Relaxed structures: InGa2Al2P5

In InGa2Al2P5, every Ga atom was replaced by B, As, Sb or Au. Each began in the structure of InGa2Al2P5, and the atoms and the lattice relaxed within its symmetry.

InGa2Al2P5 (C2221), relaxed in r2SCAN (VASP):
{"group": "C222_1", "cell": {"a": 5.547, "b": 27.757, "c": 5.546}, "sites": [["Al", "4b", 0, 0.2509, 0.25], ["Al", "4b", 0, 0.4477, 0.25], ["Ga", "4b", 0, 0.1536, 0.75], ["Ga", "4b", 0, 0.3477, 0.75], ["In", "4b", 0, 0.0521, 0.25], ["P", "4a", 0.2235, 0.5, 0], ["P", "8c", 0.2403, 0.3953, 0.4855], ["P", "8c", 0.2485, 0.2017, 0.4961]]}

InGa2Al2P5 (C2221), relaxed in PBEsol (VASP):
{"group": "C222_1", "cell": {"a": 5.533, "b": 27.719, "c": 5.535}, "sites": [["Al", "4b", 0, 0.0524, 0.25], ["Al", "4b", 0, 0.249, 0.25], ["Ga", "4b", 0, 0.1523, 0.75], ["Ga", "4b", 0, 0.3464, 0.75], ["In", "4b", 0, 0.4479, 0.25], ["P", "4a", 0.2245, 0, 0.5], ["P", "8c", 0.2407, 0.1048, 0.0138], ["P", "8c", 0.2484, 0.2985, 0.004]]}

InB2Al2P5 (C2221), relaxed in PBEsol (VASP):
{"group": "C222_1", "cell": {"a": 5.057, "b": 27.077, "c": 5.072}, "sites": [["Al", "4b", 0, 0.0588, 0.25], ["Al", "4b", 0, 0.2493, 0.25], ["B", "4b", 0, 0.1553, 0.75], ["B", "4b", 0, 0.3441, 0.75], ["In", "4b", 0, 0.4439, 0.25], ["P", "4a", 0.2149, 0, 0.5], ["P", "8c", 0.244, 0.1167, 0.0107], ["P", "8c", 0.2487, 0.3051, 0.0032]]}

InAs2Al2P5 (C2221), relaxed in PBEsol (VASP):
{"group": "C222_1", "cell": {"a": 6.043, "b": 22.419, "c": 6.064}, "sites": [["Al", "4b", 0, 0.2524, 0.25], ["Al", "4b", 0, 0.4412, 0.25], ["As", "4b", 0, 0.1731, 0.75], ["As", "4b", 0, 0.3598, 0.75], ["In", "4b", 0, 0.0557, 0.25], ["P", "4a", 0.2171, 0.5, 0], ["P", "8c", 0.2242, 0.2992, 0.9672], ["P", "8c", 0.233, 0.1133, 0.9623]]}

InSb2Al2P5 (C2221), unstable to distortion according to a learned potential, relaxed in PBEsol (VASP):
{"group": "C222_1", "cell": {"a": 5.675, "b": 30.589, "c": 5.736}, "sites": [["Al", "4b", 0, 0.2504, 0.25], ["Al", "4b", 0, 0.4539, 0.25], ["In", "4b", 0, 0.0458, 0.25], ["P", "4a", 0.2239, 0.5, 0], ["P", "8c", 0.2418, 0.4081, 0.4832], ["P", "8c", 0.2486, 0.2912, 0.9961], ["Sb", "4b", 0, 0.1502, 0.75], ["Sb", "4b", 0, 0.3507, 0.75]]}

InAu2Al2P5 (C2221), relaxed in PBEsol (VASP):
{"group": "C222_1", "cell": {"a": 5.492, "b": 28.431, "c": 5.486}, "sites": [["Al", "4b", 0, 0.2498, 0.25], ["Al", "4b", 0, 0.4488, 0.25], ["Au", "4b", 0, 0.153, 0.75], ["Au", "4b", 0, 0.3488, 0.75], ["In", "4b", 0, 0.0519, 0.25], ["P", "4a", 0.2255, 0.5, 0], ["P", "8c", 0.2391, 0.3967, 0.4843], ["P", "8c", 0.2476, 0.298, 0.9988]]}

InAu2Al2P5 (C2221), held on the lattice of InGa2Al2P5, relaxed in r2SCAN (VASP):
{"group": "C222_1", "cell": {"a": 5.549, "b": 27.766, "c": 5.548}, "sites": [["Al", "4b", 0, 0.2496, 0.25], ["Al", "4b", 0, 0.4489, 0.25], ["Au", "4b", 0, 0.153, 0.75], ["Au", "4b", 0, 0.3487, 0.75], ["In", "4b", 0, 0.0523, 0.25], ["P", "4a", 0.2256, 0.5, 0], ["P", "8c", 0.2375, 0.3967, 0.4831], ["P", "8c", 0.2473, 0.2975, 0.9997]]}

InAu2Al2P5 (C2221), held on the lattice of InGa2Al2P5, relaxed in PBEsol (VASP):
{"group": "C222_1", "cell": {"a": 5.533, "b": 27.712, "c": 5.535}, "sites": [["Al", "4b", 0, 0.2496, 0.25], ["Al", "4b", 0, 0.4485, 0.25], ["Au", "4b", 0, 0.1532, 0.75], ["Au", "4b", 0, 0.3485, 0.75], ["In", "4b", 0, 0.0525, 0.25], ["P", "4a", 0.2263, 0.5, 0], ["P", "8c", 0.2384, 0.396, 0.4842], ["P", "8c", 0.2473, 0.298, 0.9996]]}
